Tetragonal PrRhSi from first principles

This crystal was derived from PrCoSi (P4/nmm) by replacing Co by Rh.

How was it computed?
We optimised the atoms and lattice with plane-wave PBEsol in VASP, keeping the symmetry. We then ran LDA+SOC (VASP) on the result. For comparison we relaxed it with the machine-learned potential PET-OMat-S.

Computing times, on virtual CPUs of a shared AMD EPYC server
Method | k-points | One run
PBEsol (VASP) | 10×10×6 | not given
LDA+SOC (VASP) | 10×10×6 | not given
MS-B86bl (VASP) | 10×10×6 | not given
r2SCAN (VASP) | 10×10×6 | not given
PET-OMat-S | n/a | under 1 s on 1 CPU
PBEsol+DMFT (w2dynamics) | 10×10×6 | 5.6 min on 6 CPUs
One run is the wall time to compute the 6-atom cell from scratch, at fixed geometry with those k-points, plus any analysis of its bands, orbitals and charges, which differs between methods. DMFT's k-points and times are for primitive cells, which can have fewer atoms, and one run covers its bands and all the iterations of its loop.

PBEsol: Without U the 4f levels lie too near the Fermi level. LDA+SOC: The 4f electrons are frozen in the core as in Pr3+, so there are no 4f levels or moments; the spins' axis needn't be the easy one; such a functional's orbital moments tend to be too small, by 30 to 50% in metallic Fe and Co and several times over in CoO. The density of states is a broadened average over interpolated bands, and can be 20% or more from the value at the Fermi level itself. Bulk PrRhSi was computed with parallel spins. At its relaxed geometry under PBEsol, one antiparallel start ends about 270 meV per magnetic atom higher, and no other order was tried.

Where are the atoms?
The crystal is tetragonal (P4/nmm). Its primitive cell in extended XYZ format, in Å:
6
Lattice="4.0374 0 0 0 4.0374 0 0 0 7.0064" pbc="T T T"
Si 2.019 0 5.662
Si 0 2.019 1.345
Rh 0 0 0
Rh 2.019 2.019 0
Pr 2.019 0 2.363
Pr 0 2.019 4.644

What does the calculation predict?
Formation energy (eV/atom): PBEsol gives −0.947, PET-OMat-S gives −0.936
Spin moment per atom (μB): PBEsol gives 0.76, LDA+SOC gives 0.00
Volume per atom (Å³): PBEsol gives 19.04, PET-OMat-S gives 20.82
Bulk modulus (GPa): PET-OMat-S gives 55
Density of states at E_F (states/eV per atom): PBEsol gives 2.03, LDA+SOC gives 0.89

It has no band gap in PBEsol, and the states at the Fermi level are mainly Pr f. Dynamical mean-field theory (PBEsol+DMFT in w2dynamics; U = 4.5 eV and J = 0.67 eV on Rh d; no 4f states) describes the paramagnet at 600 K. Such results depend on U and J. The paramagnet is a Fermi liquid. It has a mass enhancement of 1.0 and no large unscreened d moment.

What is known of its stability?
At 0 K, PET-OMat-S finds no imaginary vibration in a supercell of 24 atoms.